Relaxed structures: Mg3ZnO4

In Mg3ZnO4, every Zn atom was replaced by Cd or Hg. Each began in the structure of Mg3ZnO4, and the atoms and the lattice relaxed within its symmetry.

Mg3ZnO4 (R-3m), relaxed in PBEsol+D3(BJ)+U (VASP):
{"group": "R-3m", "cell": {"a": 2.938, "c": 28.652}, "sites": [["Mg", "3a", 0, 0, 0], ["Mg", "6c", 0, 0, 0.2491], ["O", "6c", 0, 0, 0.1257], ["O", "6c", 0, 0, 0.3754], ["Zn", "3b", 0, 0, 0.5]]}

Mg3ZnO4 (R-3m), relaxed in rSCAN (VASP):
{"group": "R-3m", "cell": {"a": 2.977, "c": 29.125}, "sites": [["Mg", "3a", 0, 0, 0], ["Mg", "6c", 0, 0, 0.2505], ["O", "6c", 0, 0, 0.1234], ["O", "6c", 0, 0, 0.3747], ["Zn", "3b", 0, 0, 0.5]]}

Mg3CdO4 (R-3m), relaxed in PBEsol+D3(BJ)+U (VASP):
{"group": "R-3m", "cell": {"a": 3.027, "c": 30.227}, "sites": [["Cd", "3b", 0, 0, 0.5], ["Mg", "3a", 0, 0, 0], ["Mg", "6c", 0, 0, 0.2543], ["O", "6c", 0, 0, 0.1167], ["O", "6c", 0, 0, 0.3728]]}

Mg3CdO4 (R-3m), relaxed in rSCAN (VASP):
{"group": "R-3m", "cell": {"a": 3.043, "c": 30.401}, "sites": [["Cd", "3b", 0, 0, 0.5], ["Mg", "3a", 0, 0, 0], ["Mg", "6c", 0, 0, 0.2545], ["O", "6c", 0, 0, 0.1166], ["O", "6c", 0, 0, 0.3727]]}

Mg3CdO4 (R-3m), relaxed in LDA (SIESTA):
{"group": "R-3m", "cell": {"a": 3.034, "c": 30.141}, "sites": [["Cd", "3b", 0, 0, 0.5], ["Mg", "3a", 0, 0, 0], ["Mg", "6c", 0, 0, 0.2538], ["O", "6c", 0, 0, 0.1174], ["O", "6c", 0, 0, 0.373]]}

Mg3HgO4 (R-3m), unstable to distortion according to a learned potential, relaxed in r2SCAN (VASP):
{"group": "R-3m", "cell": {"a": 3.056, "c": 31.156}, "sites": [["Hg", "3b", 0, 0, 0.5], ["Mg", "3a", 0, 0, 0], ["Mg", "6c", 0, 0, 0.2562], ["O", "6c", 0, 0, 0.113], ["O", "6c", 0, 0, 0.3717]]}

Mg3HgO4 (R-3m), unstable to distortion according to a learned potential, relaxed in PBEsol (Quantum ESPRESSO):
{"group": "R-3m", "cell": {"a": 3.064, "c": 31.147}, "sites": [["Hg", "3b", 0, 0, 0.5], ["Mg", "3a", 0, 0, 0], ["Mg", "6c", 0, 0, 0.2558], ["O", "6c", 0, 0, 0.1135], ["O", "6c", 0, 0, 0.3719]]}

Mg3HgO4 (R-3m), unstable to distortion according to a learned potential, relaxed in PBEsol+D3(BJ)+U (VASP):
{"group": "R-3m", "cell": {"a": 3.034, "c": 30.901}, "sites": [["Hg", "3b", 0, 0, 0.5], ["Mg", "3a", 0, 0, 0], ["Mg", "6c", 0, 0, 0.256], ["O", "6c", 0, 0, 0.1132], ["O", "6c", 0, 0, 0.3718]]}

Mg3HgO4 (R-3m), unstable to distortion according to a learned potential, relaxed in LDA (SIESTA):
{"group": "R-3m", "cell": {"a": 3.038, "c": 30.738}, "sites": [["Hg", "3b", 0, 0, 0.5], ["Mg", "3a", 0, 0, 0], ["Mg", "6c", 0, 0, 0.2553], ["O", "6c", 0, 0, 0.1142], ["O", "6c", 0, 0, 0.3722]]}

Mg3CdO4 (R-3m), held on the lattice of Mg3ZnO4, relaxed in PBEsol+D3(BJ)+U (VASP):
{"group": "R-3m", "cell": {"a": 2.938, "c": 28.652}, "sites": [["Cd", "3b", 0, 0, 0.5], ["Mg", "3a", 0, 0, 0], ["Mg", "6c", 0, 0, 0.2548], ["O", "6c", 0, 0, 0.1159], ["O", "6c", 0, 0, 0.3725]]}

Mg3CdO4 (R-3m), held on the lattice of Mg3ZnO4, relaxed in LDA (SIESTA):
{"group": "R-3m", "cell": {"a": 2.967, "c": 28.942}, "sites": [["Cd", "3b", 0, 0, 0.5], ["Mg", "3a", 0, 0, 0], ["Mg", "6c", 0, 0, 0.2543], ["O", "6c", 0, 0, 0.1167], ["O", "6c", 0, 0, 0.3728]]}
